Crystal record: TaTiFe4 (F-43m)

TaTiFe4 was built from HfTiFe4 (F-43m) by replacing Hf by Ta.

We optimised the atoms and lattice with plane-wave r2SCAN in our DFT code, keeping the symmetry. We then ran AM05+SOC (VASP) on the result. For comparison we relaxed it with PBEsol (our DFT code) and the machine-learned potential SevenNet-0.

Computing times, on virtual CPUs of a shared AMD EPYC server
Method | k-points | One run
r2SCAN (our DFT code) | 9×9×9 | 63 s on 1 CPU
r2SCAN (VASP) | 9×9×9 | not given
PBEsol (our DFT code) | 9×9×9 | 40 s on 1 CPU
AM05+SOC (VASP) | 9×9×9 | not given
r2SCAN+rVV10 (our DFT code) | 9×9×9 | 46 s on 1 CPU
HSE06 (VASP) | 8×8×8 | not given
SevenNet-0 | n/a | under 1 s on 1 CPU
PBEsol+DMFT (w2dynamics) | 16×16×16 | not given
One run is the wall time to compute the 6-atom cell from scratch, at fixed geometry with those k-points, plus any analysis of its bands, orbitals and charges, which differs between methods. HSE06 (VASP) takes its exact exchange from every second k-point along each axis. DMFT's k-points and times are for primitive cells, which can have fewer atoms, and one run covers its bands and all the iterations of its loop.

r2SCAN tends to overstate a metal's moments. The density of states is a broadened average over interpolated bands, and can be 20% or more from the value at the Fermi level itself. The spins were started parallel, and another order may lie lower.

Cubic, F-43m (No. 216), with a = 6.828 Å
Ti 4c (1/4, 1/4, 1/4)
Fe 16e (0.125, 0.125, 0.625)
Ta 4a (0, 0, 0)

Property | Method and value
Formation energy (eV/atom) | PBEsol gives −0.292, SevenNet-0 gives −0.317
Spin moment per atom (μB) | PBEsol gives 0.71, AM05+SOC gives 0.99
Volume per atom (Å³) | PBEsol gives 12.28, SevenNet-0 gives 12.82
Bulk modulus (GPa) | PBEsol gives 137, SevenNet-0 gives 139
Density of states at E_F (states/eV per atom) | PBEsol gives 1.49, AM05+SOC gives 1.18
Shear modulus (GPa) | PBEsol gives 97, SevenNet-0 gives 49
Debye temperature from elasticity (K) | PBEsol gives 440, SevenNet-0 gives 321
Highest phonon at Γ (cm⁻¹) | PBEsol gives 384, SevenNet-0 gives 328

The hybrid HSE06 in our DFT code has no result, as its electronic state failed the program's own checks. The hybrid HISS in our DFT code has no result, as its electronic state failed the program's own checks. Dynamical mean-field theory (PBEsol+DMFT in w2dynamics; U = 6.6 eV and J = 0.82 eV on Fe d; U = 3.7 eV and J = 0.57 eV on Ti d) describes the paramagnet at 600 K. Such results depend on U and J. The paramagnet is a Fermi liquid. It has a mass enhancement of 2.0 and unscreened d moments of up to 0.8 μB.

At 0 K, r2SCAN finds no imaginary vibration at the zone centre.